Relaxed structures: PtHg4Cu3

In PtHg4Cu3, a fraction x of the Hg atoms was replaced by Ag. Every composition used one cell of 8 atoms with 4 of these sites, and the atoms and the lattice relaxed.

PtHg4Cu3 (Pmmm), unstable to distortion according to a learned potential, relaxed in r2SCAN:
{"group": "Pmmm", "cell": {"a": 3.562, "b": 4.316, "c": 8.649}, "sites": [["Cu", "1c", 0, 0, 0.5], ["Cu", "2r", 0, 0.5, 0.2504], ["Hg", "1f", 0.5, 0.5, 0], ["Hg", "1h", 0.5, 0.5, 0.5], ["Hg", "2s", 0.5, 0, 0.2593], ["Pt", "1a", 0, 0, 0]]}

PtHg4Cu3 (Pmmm), unstable to distortion according to a learned potential, relaxed in PBEsol:
{"group": "Pmmm", "cell": {"a": 3.519, "b": 4.289, "c": 8.582}, "sites": [["Cu", "1c", 0, 0, 0.5], ["Cu", "2r", 0, 0.5, 0.2493], ["Hg", "1f", 0.5, 0.5, 0], ["Hg", "1h", 0.5, 0.5, 0.5], ["Hg", "2s", 0.5, 0, 0.2596], ["Pt", "1a", 0, 0, 0]]}

PtAgHg3Cu3 (Pmmm), unstable to distortion according to a learned potential, relaxed in PBEsol:
{"group": "Pmmm", "cell": {"a": 3.703, "b": 4.136, "c": 8.258}, "sites": [["Ag", "1f", 0.5, 0.5, 0], ["Cu", "1c", 0, 0, 0.5], ["Cu", "2r", 0, 0.5, 0.2395], ["Hg", "1h", 0.5, 0.5, 0.5], ["Hg", "2s", 0.5, 0, 0.2509], ["Pt", "1a", 0, 0, 0]]}

PtAg2Hg2Cu3 (Pmmm), relaxed in PBEsol:
{"group": "Pmmm", "cell": {"a": 3.821, "b": 4.016, "c": 7.987}, "sites": [["Ag", "1f", 0.5, 0.5, 0], ["Ag", "1h", 0.5, 0.5, 0.5], ["Cu", "1c", 0, 0, 0.5], ["Cu", "2r", 0, 0.5, 0.2472], ["Hg", "2s", 0.5, 0, 0.2568], ["Pt", "1a", 0, 0, 0]]}

PtAg3HgCu3 (Pmmm), relaxed in PBEsol:
{"group": "Pmmm", "cell": {"a": 3.885, "b": 3.965, "c": 7.751}, "sites": [["Ag", "1f", 0.5, 0.5, 0], ["Ag", "2s", 0.5, 0, 0.2525], ["Cu", "1c", 0, 0, 0.5], ["Cu", "2r", 0, 0.5, 0.242], ["Hg", "1h", 0.5, 0.5, 0.5], ["Pt", "1a", 0, 0, 0]]}

PtAg4Cu3 (Pmmm), relaxed in PBEsol:
{"group": "Pmmm", "cell": {"a": 3.871, "b": 3.913, "c": 7.675}, "sites": [["Ag", "1f", 0.5, 0.5, 0], ["Ag", "1h", 0.5, 0.5, 0.5], ["Ag", "2s", 0.5, 0, 0.2572], ["Cu", "1c", 0, 0, 0.5], ["Cu", "2r", 0, 0.5, 0.2487], ["Pt", "1a", 0, 0, 0]]}
